Magnetic moments of CsRbMnO3 (Cmce)

The starting structure is that of Rb2TiO3 (Cmce), with Ti replaced by Mn, and the Rb on one of its sites replaced by Cs.

Method
VASP relaxed the atoms and the lattice in PBE+U, with PBE PAW potentials (O, Mn_pv, Rb_sv, Cs_sv), a 520 eV cutoff, Gaussian smearing of 0.05 eV, U = 3.9 eV on Mn d and 4×4×2 k-points along the computed cell's own vectors. r2SCAN was run once at that geometry, with no U, from the same starting spins. The spins are collinear and spin–orbit coupling is left out, so no moment has an orbital part. An atom's moment is the part within a sphere round it, so the atoms' moments needn't add up to the cell's. In a test, such moments on V to Ni lay typically 0.2 to 0.4 μB from measured ordered moments. In a test, a search of spin orders like the one below ended with antiparallel spins for three in four known antiferromagnets, and with parallel ones for seven in eight ferromagnets.

Computing times, on virtual CPUs of a shared server
Method | k-points | Work | Runs | Total CPU time
PBE+U (VASP) | 4×4×2 | 1 cell of 24 atoms, relaxed | 7 | 5.1 h
r2SCAN (VASP) | 4×4×2 | 1 cell of 24 atoms, fixed geometry | 1 | 1.9 h
A total includes any relaxation, mostly from another method's geometry, and further runs for band edges, spin states, other properties or references, whose cells and meshes can differ.

The PBE+U formation energy is against the pure elements, each relaxed by the same method but with no U on Mn. It includes the fitted corrections of Wang et al. (2021) that the Materials Project uses: −0.687 eV for each O and −1.668 eV for each Mn. In a test on known compounds, such values lay typically 0.05 eV per atom from measured enthalpies, and over 0.18 in one case of ten. It doesn't show whether the crystal is stable against other compounds.

Structure
The crystal is orthorhombic, Cmce (No. 64), with a = 6.093 Å, b = 12.242 Å, c = 14.163 Å. These and the sites are of the conventional cell, and the computed one has 24 atoms.

Element | Site | Position | Spin moment in PBE+U (μB) | Spin moment in r2SCAN (μB)
O | 8e | 1/4, 0.2425, 1/4 | −0.08 | 0.00
O | 8f | 0, 0.4000, 0.1395 | −0.07 | 0.02
O | 8f | 0, 0.1706, 0.0784 | −0.08 | 0.02
Mn | 8f | 0, 0.2623, 0.1732 | 3.13 | 2.83
Rb | 8f | 0, 0.4427, 0.3541 | 0.00 | 0.00
Cs | 8f | 0, 0.1375, 0.4252 | 0.00 | 0.00

Results
Net spin moment of the 24-atom cell: PBE+U gives 12.00 μB, r2SCAN gives 12.00 μB
Formation energy: PBE+U gives −1.774 eV/atom
Volume: PBE+U gives 22.01 Å³ per atom

In PBE+U the state given has parallel spins, and a gap at the computed k-points. Its spins started with sizes of 5 μB on Mn. The crystal was first relaxed from a start with parallel spins, and two other patterns of signs were then tried at that geometry. The first state is the one given. The nearest other had antiparallel spins that cancel, and lay within 1 meV per atom of Mn of it, above or below. So small a difference leaves the true order open. The relaxation kept the symmetry of the atoms and their starting spins. Any distortions of under 0.02 Å were then averaged out.